Relaxed structures: AgCu2Ge

A uniaxial stress strained AgCu2Ge along [010]. Positive strain is tensile. Indices refer to the conventional cell of the ordered crystal (Pm). The atoms and the rest of the lattice relaxed, so that the only stress is the imposed one.

AgCu2Ge (Pm), -1.5% uniaxial strain along [010], relaxed in r2SCAN (VASP):
{"group": "Pm", "cell": {"a": 4.704, "b": 4.173, "c": 5.805, "beta": 91.88}, "sites": [["Ag", "1a", 0.8476, 0, 0.2724], ["Ag", "1b", 0.67, 0.5, 0.9861], ["Cu", "1a", 0.3448, 0, 0.5284], ["Cu", "1a", 0.846, 0, 0.7285], ["Cu", "1b", 0.154, 0.5, 0.7267], ["Cu", "1b", 0.2102, 0.5, 0.2547], ["Ge", "1a", 0.2786, 0, 0.9848], ["Ge", "1b", 0.6489, 0.5, 0.5183]]}

AgCu2Ge (Pm), -1.5% uniaxial strain along [010], relaxed in PBE (VASP):
{"group": "Pm", "cell": {"a": 4.747, "b": 4.272, "c": 5.813, "beta": 91.72}, "sites": [["Ag", "1a", 0.8456, 0, 0.2701], ["Ag", "1b", 0.6712, 0.5, 0.9881], ["Cu", "1a", 0.3422, 0, 0.5241], ["Cu", "1a", 0.8444, 0, 0.7329], ["Cu", "1b", 0.1541, 0.5, 0.7278], ["Cu", "1b", 0.2033, 0.5, 0.2553], ["Ge", "1a", 0.2883, 0, 0.9855], ["Ge", "1b", 0.6509, 0.5, 0.5162]]}

AgCu2Ge (Pm), -3% uniaxial strain along [010], relaxed in r2SCAN (VASP):
{"group": "Pm", "cell": {"a": 4.729, "b": 4.11, "c": 5.866, "beta": 91.98}, "sites": [["Ag", "1a", 0.8488, 0, 0.274], ["Ag", "1b", 0.6692, 0.5, 0.9846], ["Cu", "1a", 0.3447, 0, 0.5291], ["Cu", "1a", 0.8461, 0, 0.7261], ["Cu", "1b", 0.1548, 0.5, 0.7266], ["Cu", "1b", 0.216, 0.5, 0.2546], ["Ge", "1a", 0.2729, 0, 0.985], ["Ge", "1b", 0.6475, 0.5, 0.5201]]}

AgCu2Ge (Pm), -3% uniaxial strain along [010], relaxed in PBE (VASP):
{"group": "Pm", "cell": {"a": 4.769, "b": 4.207, "c": 5.876, "beta": 91.92}, "sites": [["Ag", "1a", 0.846, 0, 0.272], ["Ag", "1b", 0.6715, 0.5, 0.9865], ["Cu", "1a", 0.3421, 0, 0.5249], ["Cu", "1a", 0.8449, 0, 0.7301], ["Cu", "1b", 0.155, 0.5, 0.7277], ["Cu", "1b", 0.2085, 0.5, 0.2542], ["Ge", "1a", 0.2831, 0, 0.986], ["Ge", "1b", 0.6489, 0.5, 0.5184]]}

AgCu2Ge (Pm), -4.5% uniaxial strain along [010], relaxed in r2SCAN (VASP):
{"group": "Pm", "cell": {"a": 4.749, "b": 4.046, "c": 5.942, "beta": 92.05}, "sites": [["Ag", "1a", 0.849, 0, 0.2753], ["Ag", "1b", 0.6692, 0.5, 0.9826], ["Cu", "1a", 0.3439, 0, 0.5301], ["Cu", "1a", 0.8472, 0, 0.722], ["Cu", "1b", 0.1565, 0.5, 0.7284], ["Cu", "1b", 0.2215, 0.5, 0.2539], ["Ge", "1a", 0.2666, 0, 0.9859], ["Ge", "1b", 0.6461, 0.5, 0.5218]]}

AgCu2Ge (Pm), -4.5% uniaxial strain along [010], relaxed in PBE (VASP):
{"group": "Pm", "cell": {"a": 4.79, "b": 4.142, "c": 5.948, "beta": 92.02}, "sites": [["Ag", "1a", 0.8463, 0, 0.2737], ["Ag", "1b", 0.6714, 0.5, 0.9849], ["Cu", "1a", 0.3417, 0, 0.5253], ["Cu", "1a", 0.8456, 0, 0.7271], ["Cu", "1b", 0.1563, 0.5, 0.7283], ["Cu", "1b", 0.2135, 0.5, 0.2539], ["Ge", "1a", 0.2777, 0, 0.9866], ["Ge", "1b", 0.6475, 0.5, 0.5202]]}

AgCu2Ge (Pm), -4.5% uniaxial strain along [010], other dimensions held, relaxed in r2SCAN (VASP):
{"group": "Pm", "cell": {"a": 4.679, "b": 4.046, "c": 5.747, "beta": 91.66}, "sites": [["Ag", "1a", 0.8477, 0, 0.2729], ["Ag", "1b", 0.6689, 0.5, 0.9856], ["Cu", "1a", 0.3434, 0, 0.5255], ["Cu", "1a", 0.8447, 0, 0.7288], ["Cu", "1b", 0.156, 0.5, 0.7286], ["Cu", "1b", 0.2126, 0.5, 0.2546], ["Ge", "1a", 0.2775, 0, 0.9854], ["Ge", "1b", 0.6492, 0.5, 0.5184]]}

AgCu2Ge (Pm), -4.5% uniaxial strain along [010], other dimensions held, relaxed in PBE (VASP):
{"group": "Pm", "cell": {"a": 4.723, "b": 4.142, "c": 5.76, "beta": 91.49}, "sites": [["Ag", "1a", 0.8456, 0, 0.271], ["Ag", "1b", 0.6702, 0.5, 0.9875], ["Cu", "1a", 0.3418, 0, 0.5215], ["Cu", "1a", 0.8439, 0, 0.7327], ["Cu", "1b", 0.1561, 0.5, 0.7301], ["Cu", "1b", 0.2054, 0.5, 0.2543], ["Ge", "1a", 0.2864, 0, 0.9863], ["Ge", "1b", 0.6506, 0.5, 0.5166]]}
